Relaxed structures: TiTa2NbAl12

One point defect at a time was put into TiTa2NbAl12: Nb-on-Al antisite (site 1 of 6); Ta-on-Al antisite (site 6 of 6); Al-on-Ta antisite. The perfect cell has 32 atoms. Its lattice was held, and the atoms relaxed.

A neutral Nb-on-Al antisite (site 1 of 6) in TiTa2NbAl12 (Pmmm), 32-atom cell, relaxed in PBE (VASP):
{"group": "Cmmm", "cell": {"a": 7.699, "b": 17.219, "c": 7.703}, "sites": [["Al", "2a", 0, 0, 0], ["Al", "2b", 0, 0.5, 0], ["Al", "2c", 0, 0.5, 0.5], ["Al", "8m", 0.25, 0.25, 0.2531], ["Al", "8n", 0, 0.1237, 0.2476], ["Al", "8n", 0, 0.3739, 0.2489], ["Al", "8p", 0.2481, 0.3744, 0], ["Al", "8q", 0.2469, 0.3757, 0.5], ["Nb", "2d", 0, 0, 0.5], ["Nb", "4i", 0, 0.2477, 0], ["Ta", "8o", 0.2436, 0.5, 0.2441], ["Ti", "4j", 0, 0.2496, 0.5]]}

A neutral Ta-on-Al antisite (site 6 of 6) in TiTa2NbAl12 (Pmmm), 32-atom cell, relaxed in PBE (VASP):
32
Lattice="7.699 0 0 0 -7.7031 0 -3.8495 0 -8.6093" pbc="T T T"
Ta 3.85 -5.793 -8.577
Al -1.915 -3.852 -8.597
Al 1.915 -3.852 -8.597
Ta 3.85 -1.91 -8.577
Al -1.915 0 -8.603
Al 1.915 0 -8.603
Al 0 0 -6.507
Ta 3.85 0 -6.471
Al -1.89 -5.743 -6.45
Al 1.89 -5.743 -6.45
Al 0 -3.852 -6.444
Al 3.85 -3.852 -6.4
Al -1.89 -1.96 -6.45
Al 1.89 -1.96 -6.45
Al 3.85 -5.753 -4.314
Al 0 -5.744 -4.305
Ti -1.902 -3.852 -4.275
Ti 1.902 -3.852 -4.275
Al 0 -1.96 -4.305
Al 3.85 -1.95 -4.314
Nb -1.927 0 -4.342
Nb 1.927 0 -4.342
Al 1.947 -5.776 -2.162
Al 5.752 -5.776 -2.162
Al 0 -3.852 -2.15
Al 3.85 -3.852 -2.163
Al 1.947 -1.927 -2.162
Al 5.752 -1.927 -2.162
Al 0 0 -2.183
Al 3.85 0 -2.139
Ta 3.85 -5.764 -0.018
Ta 3.85 -1.939 -0.018

A neutral Al-on-Ta antisite in TiTa2NbAl12 (Pmmm), 32-atom cell, relaxed in PBE (VASP):
{"group": "Cmm2", "cell": {"a": 7.699, "b": 17.219, "c": 7.703}, "sites": [["Al", "2a", 0, 0, 0.7522], ["Al", "4d", 0.2491, 0.5, 0.0014], ["Al", "4d", 0.2499, 0.5, 0.5006], ["Al", "4e", 0, 0.1249, 0.0049], ["Al", "4e", 0, 0.126, 0.4955], ["Al", "4e", 0, 0.2488, 0.7462], ["Al", "4e", 0, 0.2494, 0.2521], ["Al", "4e", 0, 0.3746, 0.4975], ["Al", "4e", 0, 0.3755, 0.002], ["Al", "8f", 0.2441, 0.3743, 0.749], ["Al", "8f", 0.2476, 0.3749, 0.2506], ["Nb", "4c", 0.25, 0.25, 0.9979], ["Ta", "2a", 0, 0, 0.251], ["Ta", "2b", 0, 0.5, 0.2506], ["Ta", "2b", 0, 0.5, 0.7505], ["Ti", "4c", 0.25, 0.25, 0.5006]]}
